Monoclinic Co2PtAl4 from first principles

Co2PtAl4 was modelled from Co2NiAl4 (Cm; itself made from Al by substitution) by replacing Ni by Pt.

Structure relaxed by r2SCAN in the program VASP. Also run on that structure: LDA (GPAW). Relaxed separately: PBEsol (VASP).

Computing times, on virtual CPUs of a shared Intel Xeon server
Method | k-points | One run
r2SCAN (VASP) | 14×14×6 | not given
r2SCAN (GPAW) | 14×14×6 | 20 min on 8 CPUs
PBEsol (VASP) | 14×14×6 | not given
LDA (GPAW) | 14×14×6 | 8.7 min on 8 CPUs
r2SCAN+rVV10 (VASP) | 14×14×6 | not given
One run is the wall time to compute the 7-atom cell from scratch, at fixed geometry with those k-points, plus any analysis of its bands, orbitals and charges, which differs between methods.

r2SCAN tends to overstate a metal's moments. The density of states is a broadened average over interpolated bands, and can be 20% or more from the value at the Fermi level itself. The spins were started parallel, and another order may lie lower.

Property | r2SCAN | PBEsol | LDA
Formation energy (eV/atom) | −0.540 | −0.540 | n/a
Spin moment per atom (μB) | 0.25 | 0.05 | 0.05
Volume per atom (Å³) | 13.10 | 12.95 | n/a
Density of states at E_F (states/eV per atom) | 0.30 | 0.55 | 0.65

It has no band gap in r2SCAN, and the states at the Fermi level are mainly Co d. The machine-learned potential SevenNet-0 has no result, as it relaxes the parent to another structure. The force field EAM has no result, as it relaxes the parent to another structure.

The crystal is monoclinic (Cm). Its primitive cell in extended XYZ format, in Å:
7
Lattice="4.4662 -1.5871 0.1461 4.4662 1.5871 0.1461 -0.6948 0 6.4464" pbc="T T T"
Al 2.107 0 5.559
Al 4.577 0 4.739
Al 3.608 0 2.06
Al 6.151 0 1.041
Co 8.884 0 0.32
Co 7.313 0 4.056
Pt 1.005 0 2.732